Relaxed structures: As2Sb2Se3Te3

Sheets with different numbers of layers were taken from layered As2Sb2Se3Te3, stacked as in the bulk. Each sheet stands free in vacuum, and its atoms and in-plane lattice relaxed.

As2Sb2Se3Te3 (Cm), relaxed in PBE+D3(BJ) (VASP):
{"group": "Cm", "cell": {"a": 14.207, "b": 3.989, "c": 9.533, "beta": 96.26}, "sites": [["As", "2a", 0.0201, 0, 0.7672], ["As", "2a", 0.4736, 0.5, 0.2254], ["Sb", "2a", 0.2291, 0, 0.1957], ["Sb", "2a", 0.2806, 0.5, 0.8257], ["Se", "2a", 0.064, 0.5, 0.3507], ["Se", "2a", 0.3359, 0.5, 0.3629], ["Se", "2a", 0.3688, 0, 0.0321], ["Te", "2a", 0.124, 0.5, 0.9931], ["Te", "2a", 0.1775, 0, 0.6319], ["Te", "2a", 0.4266, 0, 0.6154]]}

As2Sb2Se3Te3 (Cm), relaxed in LDA (CP2K):
{"group": "Cm", "cell": {"a": 13.708, "b": 3.986, "c": 9.878, "beta": 98.33}, "sites": [["As", "2a", 0.0106, 0, 0.7596], ["As", "2a", 0.4784, 0.5, 0.2309], ["Sb", "2a", 0.2256, 0, 0.1879], ["Sb", "2a", 0.2841, 0.5, 0.8395], ["Se", "2a", 0.0709, 0.5, 0.3559], ["Se", "2a", 0.3337, 0.5, 0.3531], ["Se", "2a", 0.3738, 0, 0.0427], ["Te", "2a", 0.1186, 0.5, 0.9842], ["Te", "2a", 0.1811, 0, 0.6474], ["Te", "2a", 0.4232, 0, 0.5988]]}

A sheet of As2Sb2Se3Te3 (Cm), 1 layer, relaxed in PBE+D3(BJ) (VASP):
10
Lattice="11.5892 0.0366 0 -0.6959 3.919 0 0 0 16.2274" pbc="T T F"
Te 2.978 2.55 6.201
Te 10.292 1.828 6.519
As 1.613 0.286 6.633
Sb 7.591 3.369 6.849
Se 5.934 1.054 7.06
Te 1.473 0.262 9.33
Sb 10.518 1.868 9.314
Se 7.914 3.426 9.397
As 5.849 1.039 9.522
Se 3.981 2.728 9.855

A sheet of As2Sb2Se3Te3 (Cm), 1 layer, relaxed in LDA (CP2K):
10
Lattice="11.3409 0.0026 0 -0.6924 3.8994 0 0 0 16.2274" pbc="T T F"
Te 2.951 2.535 6.268
Te 10.1 1.794 6.55
As 1.593 0.283 6.678
Sb 7.419 3.329 6.832
Se 5.784 1.027 7.011
Sb 10.283 1.826 9.328
Te 1.461 0.259 9.367
Se 7.684 3.376 9.368
As 5.712 1.014 9.471
Se 3.857 2.696 9.805

A sheet of As2Sb2Se3Te3 (Cm), 2 layers, relaxed in PBE+D3(BJ) (VASP):
20
Lattice="11.4988 0.0155 0 -0.6976 3.9287 0 0 0 22.2021" pbc="T T F"
Te 3.256 2.605 6.333
Te 10.508 1.866 6.638
As 1.88 0.334 6.729
Sb 7.907 3.43 6.801
Se 6.208 1.102 7.004
Te 1.714 0.304 9.447
As 6.122 1.087 9.432
Se 8.088 3.463 9.415
Sb 10.656 1.892 9.521
Se 4.168 2.766 9.697
Te 10.056 3.812 12.411
Te 5.791 3.055 12.539
Sb 3.842 0.682 12.579
As 8.599 1.527 12.718
Se 1.484 2.29 12.831
Se 4.089 0.726 15.215
As 1.436 2.281 15.327
Te 8.458 1.502 15.369
Sb 5.879 3.07 15.383
Se 0.275 0.049 15.713

A sheet of As2Sb2Se3Te3 (Cm), 2 layers, relaxed in LDA (CP2K):
20
Lattice="11.3312 -0.0087 0 -0.6957 3.9181 0 0 0 22.2021" pbc="T T F"
Te 3.296 2.606 6.423
Te 10.409 1.848 6.643
As 1.912 0.34 6.746
Sb 7.826 3.411 6.782
Se 6.152 1.092 6.995
Te 1.733 0.308 9.446
As 6.104 1.084 9.426
Se 7.985 3.439 9.39
Sb 10.526 1.869 9.514
Se 4.164 2.76 9.698
Te 9.87 3.774 12.424
Te 5.657 3.025 12.547
Sb 3.736 0.663 12.592
As 8.424 1.496 12.724
Se 1.401 2.27 12.825
Se 3.954 0.702 15.212
As 1.355 2.261 15.308
Te 8.292 1.472 15.368
Sb 5.737 3.04 15.387
Se 0.194 0.035 15.655
